Computed properties of Li4Ge2S3O3 (P1)

This crystal was derived from Cu2GeO3 (Imm2) by replacing Cu by Li, then replacing 50% of the O by S in an ordered pattern.

We optimised the atoms and lattice with plane-wave r2SCAN in our DFT code. For comparison we relaxed it with the hybrid HSE06 (our DFT code) and PBEsol (our DFT code).

Computing times, on virtual CPUs of a shared Intel Xeon server
Method | k-points | One run
r2SCAN (our DFT code) | 5×5×5 | 4.1 min on 1 CPU
r2SCAN (VASP) | 5×5×5 | not given
PBEsol (our DFT code) | 5×5×5 | 2.3 min on 1 CPU
r2SCAN (our DFT code, second run) | 5×5×5 | 2.2 min on 1 CPU
HSE06 (our DFT code) | 5×5×5 | 4.3 min on 2 CPUs
PBEsol0 (our DFT code) | 3×3×3 | 2.8 min on 1 CPU
One run is the wall time to compute the 12-atom cell from scratch, at fixed geometry with those k-points, plus any analysis of its bands, orbitals and charges, which differs between methods. Semilocal runs correct the energies, forces and stresses of PBEsol0 (our DFT code) for a coarse k-mesh, and a single run's time leaves them out.

The formation energy's elemental references include the S8 molecule.

Band gap (eV): r2SCAN gives 0.55, HSE06 gives 1.25, PBEsol gives 0.09
Formation energy (eV/atom): r2SCAN gives −1.412, HSE06 gives −1.338, PBEsol gives −1.314
Volume per atom (Å³): r2SCAN gives 14.54, HSE06 gives 14.64, PBEsol gives 14.37
Harmonic-mean electron mass (m_e): r2SCAN gives 0.427, HSE06 gives 0.432

In r2SCAN the gap is indirect; the valence edge is mainly S p. The hybrid PBEsol0 in our DFT code disagrees on the band gap, giving 1.87 eV.

Its r2SCAN energy of mixing from Li2GeO3 and Li2GeS3 in the Imm2 structure is +148 meV/atom.

data_Li4Ge2S3O3
_symmetry_space_group_name_H-M 'P1'
_symmetry_Int_Tables_number 1
_cell_length_a 5.788
_cell_length_b 5.8
_cell_length_c 6.221
_cell_angle_alpha 63.37
_cell_angle_beta 81.05
_cell_angle_gamma 69.21
loop_
_atom_site_label
_atom_site_fract_x
_atom_site_fract_y
_atom_site_fract_z
O1 0.1419 0.6535 0.9698
O2 0.6417 0.1603 0.9712
S1 0.0981 0.9385 0.3303
S2 0.6078 0.4575 0.3074
S3 0.1179 0.2769 0.6691
O3 0.6019 0.7437 0.7194
Li1 0.9523 0.6731 0.7147
Li2 0.5389 0.1 0.7127
Li3 0.5343 0.8515 0.3831
Li4 0.0299 0.3875 0.263
Ge1 0.9951 0.0028 0.989
Ge2 0.4977 0.5124 0.9702